Relaxed structures: CrGa

A uniaxial stress strained CrGa along [111]. Positive strain is tensile. The atoms and the rest of the lattice relaxed, so that the only stress is the imposed one.

CrGa (Pm-3m), -1.6% uniaxial strain along [111], spin-polarized, relaxed in PBEsol (GPAW):
{"group": "R-3m", "cell": {"a": 4.281, "c": 5.141}, "sites": [["Cr", "3a", 0, 0, 0], ["Ga", "3b", 0, 0, 0.5]]}

CrGa (Pm-3m), -1.6% uniaxial strain along [111], spin-polarized, relaxed in r2SCAN (VASP):
{"group": "R-3m", "cell": {"a": 4.38, "c": 5.265}, "sites": [["Cr", "3a", 0, 0, 0], ["Ga", "3b", 0, 0, 0.5]]}

CrGa (Pm-3m), -0.8% uniaxial strain along [111], spin-polarized, relaxed in PBEsol (GPAW):
{"group": "R-3m", "cell": {"a": 4.274, "c": 5.183}, "sites": [["Cr", "3a", 0, 0, 0], ["Ga", "3b", 0, 0, 0.5]]}

CrGa (Pm-3m), -0.8% uniaxial strain along [111], spin-polarized, relaxed in r2SCAN (VASP):
{"group": "R-3m", "cell": {"a": 4.374, "c": 5.308}, "sites": [["Cr", "3a", 0, 0, 0], ["Ga", "3b", 0, 0, 0.5]]}

CrGa (Pm-3m), +0.8% uniaxial strain along [111], spin-polarized, relaxed in PBEsol (GPAW):
{"group": "R-3m", "cell": {"a": 4.258, "c": 5.267}, "sites": [["Cr", "3a", 0, 0, 0], ["Ga", "3b", 0, 0, 0.5]]}

CrGa (Pm-3m), +0.8% uniaxial strain along [111], spin-polarized, relaxed in r2SCAN (VASP):
{"group": "R-3m", "cell": {"a": 4.363, "c": 5.393}, "sites": [["Cr", "3a", 0, 0, 0], ["Ga", "3b", 0, 0, 0.5]]}

CrGa (Pm-3m), +1.6% uniaxial strain along [111], spin-polarized, relaxed in PBEsol (GPAW):
{"group": "R-3m", "cell": {"a": 4.249, "c": 5.308}, "sites": [["Cr", "3a", 0, 0, 0], ["Ga", "3b", 0, 0, 0.5]]}

CrGa (Pm-3m), +1.6% uniaxial strain along [111], spin-polarized, relaxed in r2SCAN (VASP):
{"group": "R-3m", "cell": {"a": 4.357, "c": 5.436}, "sites": [["Cr", "3a", 0, 0, 0], ["Ga", "3b", 0, 0, 0.5]]}

CrGa (Pm-3m), +1.6% uniaxial strain along [111], other dimensions held, spin-polarized, relaxed in PBEsol (GPAW):
{"group": "R-3m", "cell": {"a": 4.266, "c": 5.308}, "sites": [["Cr", "3a", 0, 0, 0], ["Ga", "3b", 0, 0, 0.5]]}

CrGa (Pm-3m), +1.6% uniaxial strain along [111], other dimensions held, spin-polarized, relaxed in r2SCAN (VASP):
{"group": "R-3m", "cell": {"a": 4.369, "c": 5.436}, "sites": [["Cr", "3a", 0, 0, 0], ["Ga", "3b", 0, 0, 0.5]]}
